Computed properties of GeMn2O4 (Fd-3m)

This crystal was built from GeFe2O4 (Fd-3m) by replacing Fe by Mn.

The geometry is from PBE (420 eV cutoff) under symmetry constraints. Values from the machine-learned potential SevenNet-l3i5 follow a separate relaxation.

Computing times, on virtual CPUs of a shared Intel Xeon (Granite Rapids) server
Method | k-points | One run
PBE | 7×7×7 | 2.1 min on 1 CPU
r2SCAN | 7×7×7 | 4.9 min on 1 CPU
HSE06 | 4×4×4 | 2.4 min on 6 CPUs
SevenNet-l3i5 | n/a | 1.3 s on 1 CPU
One run is the wall time to compute the 14-atom cell from scratch, at fixed geometry with those k-points, plus any analysis of its bands, orbitals and charges, which differs between methods.

The density of states is a broadened average over interpolated bands, and can be 20% or more from the value at the Fermi level itself. The orbitals' densities at the program's own Fermi level add up to more than the PBE density of states. Two such values in three are over 10% too low, and some by half. PBE often misses the gap of magnetic compounds like this one. The formation energy's elemental references include antiferromagnetic fcc Mn. Bulk GeMn2O4 was computed with parallel spins. At its relaxed geometry under PBE, the lower of two antiparallel starts ends about 100 meV per magnetic atom lower, so the moment, gap and stability given are not the ground state's.

{"space_group": "Fd-3m (No. 227, origin choice 1)", "abc_angstrom": [8.632, 8.632, 8.632], "angles": [90, 90, 90], "sites": [["O", "32e", 0.1218, 0.1218, 0.3782], ["Mn", "16c", 0.125, 0.125, 0.125], ["Ge", "8b", 0, 0, 0.5]]}

At 0 K, SevenNet-l3i5 finds no imaginary vibration at the zone centre.

Property | Method and value
Formation energy (eV/atom) | PBE gives −1.438
Spin moment per atom (μB) | PBE gives 1.41
Volume per atom (Å³) | PBE gives 11.48, SevenNet-l3i5 gives 11.70
Bulk modulus (GPa) | SevenNet-l3i5 gives 159
Density of states within 0.4 eV of E_F (states/eV per atom) | PBE gives 0.18

It has no band gap in PBE, and the states at the Fermi level are mainly Mn d and O p.

A sample of this composition has been made, with a cell that fits Pnma (White et al., 2016).